Relaxed structures: SnSi5

In SnSi5, one Si atom in 30 (site 4 of 5) was replaced by B, Al or In. All runs used one cell of 36 atoms, in which the atoms and the lattice relaxed.

B substituting for Si (site 4 of 5) in SnSi5 (P-3m1), 1 in 30, relaxed in PBEsol:
{"group": "P31m", "cell": {"a": 6.77, "c": 19.587}, "sites": [["B", "1a", 0, 0, 0.2954], ["Si", "1a", 0, 0, 0.1921], ["Si", "1a", 0, 0, 0.5182], ["Si", "1a", 0, 0, 0.8607], ["Si", "1a", 0, 0, 0.9816], ["Si", "2b", "1/3", "2/3", 0.1793], ["Si", "2b", "1/3", "2/3", 0.2986], ["Si", "2b", "1/3", "2/3", 0.5128], ["Si", "2b", "1/3", "2/3", 0.8628], ["Si", "2b", "1/3", "2/3", 0.984], ["Si", "3c", 0, 0.3267, 0.1435], ["Si", "3c", 0, 0.3288, 0.4764], ["Si", "3c", 0, 0.3307, 0.0225], ["Si", "3c", 0, 0.3349, 0.823], ["Si", "3c", 0, 0.3367, 0.7033], ["Sn", "1a", 0, 0, 0.6497], ["Sn", "2b", "1/3", "2/3", 0.6454], ["Sn", "3c", 0, 0.2997, 0.3436]]}

Al substituting for Si (site 4 of 5) in SnSi5 (P-3m1), 1 in 30, relaxed in PBEsol:
{"group": "P31m", "cell": {"a": 6.817, "c": 19.851}, "sites": [["Al", "1a", 0, 0, 0.2916], ["Si", "1a", 0, 0, 0.1709], ["Si", "1a", 0, 0, 0.5186], ["Si", "1a", 0, 0, 0.8614], ["Si", "1a", 0, 0, 0.9813], ["Si", "2b", "1/3", "2/3", 0.1779], ["Si", "2b", "1/3", "2/3", 0.2972], ["Si", "2b", "1/3", "2/3", 0.5208], ["Si", "2b", "1/3", "2/3", 0.8598], ["Si", "2b", "1/3", "2/3", 0.9792], ["Si", "3c", 0, 0.3317, 0.704], ["Si", "3c", 0, 0.3324, 0.8224], ["Si", "3c", 0, 0.3354, 0.1377], ["Si", "3c", 0, 0.3359, 0.4831], ["Si", "3c", 0, 0.3359, 0.0181], ["Sn", "1a", 0, 0, 0.6493], ["Sn", "2b", "1/3", "2/3", 0.6513], ["Sn", "3c", 0, 0.3326, 0.3528]]}

In substituting for Si (site 4 of 5) in SnSi5 (P-3m1), 1 in 30, relaxed in PBEsol:
{"group": "P31m", "cell": {"a": 6.83, "c": 19.92}, "sites": [["In", "1a", 0, 0, 0.291], ["Si", "1a", 0, 0, 0.1659], ["Si", "1a", 0, 0, 0.5186], ["Si", "1a", 0, 0, 0.8616], ["Si", "1a", 0, 0, 0.9812], ["Si", "2b", "1/3", "2/3", 0.177], ["Si", "2b", "1/3", "2/3", 0.2963], ["Si", "2b", "1/3", "2/3", 0.5229], ["Si", "2b", "1/3", "2/3", 0.8592], ["Si", "2b", "1/3", "2/3", 0.9781], ["Si", "3c", 0, 0.3305, 0.7044], ["Si", "3c", 0, 0.3317, 0.8224], ["Si", "3c", 0, 0.3367, 0.1361], ["Si", "3c", 0, 0.3371, 0.0168], ["Si", "3c", 0, 0.3375, 0.4848], ["Sn", "1a", 0, 0, 0.6493], ["Sn", "2b", "1/3", "2/3", 0.6529], ["Sn", "3c", 0, 0.3464, 0.3552]]}
